Relaxed structures: Ge7Si9

In Ge7Si9, one Si atom in 27 (site 4 of 9) was replaced by Al or P. All runs used one cell of 48 atoms, in which the atoms and the lattice relaxed.

Ge7Si9 (P3m1), relaxed in PBE (GPAW):
{"group": "P3m1", "cell": {"a": 3.939, "c": 26.04}, "sites": [["Ge", "1a", 0, 0, 0.1358], ["Ge", "1a", 0, 0, 0.2316], ["Ge", "1a", 0, 0, 0.4824], ["Ge", "1a", 0, 0, 0.6464], ["Ge", "1b", "1/3", "2/3", 0.2657], ["Ge", "1b", "1/3", "2/3", 0.5166], ["Ge", "1b", "1/3", "2/3", 0.6122], ["Si", "1a", 0, 0, 0.3886], ["Si", "1a", 0, 0, 0.7401], ["Si", "1a", 0, 0, 0.891], ["Si", "1a", 0, 0, 0.9828], ["Si", "1b", "1/3", "2/3", 0.0125], ["Si", "1b", "1/3", "2/3", 0.1041], ["Si", "1b", "1/3", "2/3", 0.3595], ["Si", "1b", "1/3", "2/3", 0.7695], ["Si", "1b", "1/3", "2/3", 0.8613]]}

Al substituting for Si (site 4 of 9) in Ge7Si9 (P3m1), 1 in 27, relaxed in PBE (GPAW):
{"group": "P31m", "cell": {"a": 6.825, "c": 26.147}, "sites": [["Al", "1a", 0, 0, 0.361], ["Ge", "1a", 0, 0, 0.2659], ["Ge", "1a", 0, 0, 0.5156], ["Ge", "1a", 0, 0, 0.6111], ["Ge", "2b", "1/3", "2/3", 0.2664], ["Ge", "2b", "1/3", "2/3", 0.5184], ["Ge", "2b", "1/3", "2/3", 0.6131], ["Ge", "3c", 0, 0.3318, 0.6472], ["Ge", "3c", 0, 0.332, 0.2303], ["Ge", "3c", 0, 0.335, 0.1351], ["Ge", "3c", 0, 0.3379, 0.4818], ["Si", "1a", 0, 0, 0.0123], ["Si", "1a", 0, 0, 0.1037], ["Si", "1a", 0, 0, 0.7701], ["Si", "1a", 0, 0, 0.8614], ["Si", "2b", "1/3", "2/3", 0.0118], ["Si", "2b", "1/3", "2/3", 0.1028], ["Si", "2b", "1/3", "2/3", 0.3603], ["Si", "2b", "1/3", "2/3", 0.7698], ["Si", "2b", "1/3", "2/3", 0.8613], ["Si", "3c", 0, 0.3328, 0.7405], ["Si", "3c", 0, 0.3331, 0.9823], ["Si", "3c", 0, 0.3332, 0.8909], ["Si", "3c", 0, 0.3437, 0.3889]]}

P substituting for Si (site 4 of 9) in Ge7Si9 (P3m1), 1 in 27, spin-polarized, relaxed in PBE (GPAW):
{"group": "P31m", "cell": {"a": 6.831, "c": 25.922}, "sites": [["Ge", "1a", 0, 0, 0.266], ["Ge", "1a", 0, 0, 0.5165], ["Ge", "1a", 0, 0, 0.6124], ["Ge", "2b", "1/3", "2/3", 0.2663], ["Ge", "2b", "1/3", "2/3", 0.515], ["Ge", "2b", "1/3", "2/3", 0.6113], ["Ge", "3c", 0, 0.3314, 0.4816], ["Ge", "3c", 0, 0.3321, 0.1362], ["Ge", "3c", 0, 0.334, 0.6459], ["Ge", "3c", 0, 0.3349, 0.2326], ["P", "1a", 0, 0, 0.3602], ["Si", "1a", 0, 0, 0.0124], ["Si", "1a", 0, 0, 0.1042], ["Si", "1a", 0, 0, 0.7693], ["Si", "1a", 0, 0, 0.8616], ["Si", "2b", "1/3", "2/3", 0.0128], ["Si", "2b", "1/3", "2/3", 0.1048], ["Si", "2b", "1/3", "2/3", 0.3595], ["Si", "2b", "1/3", "2/3", 0.7695], ["Si", "2b", "1/3", "2/3", 0.8616], ["Si", "3c", 0, 0.3328, 0.3879], ["Si", "3c", 0, 0.3334, 0.891], ["Si", "3c", 0, 0.3335, 0.9832], ["Si", "3c", 0, 0.3337, 0.7401]]}
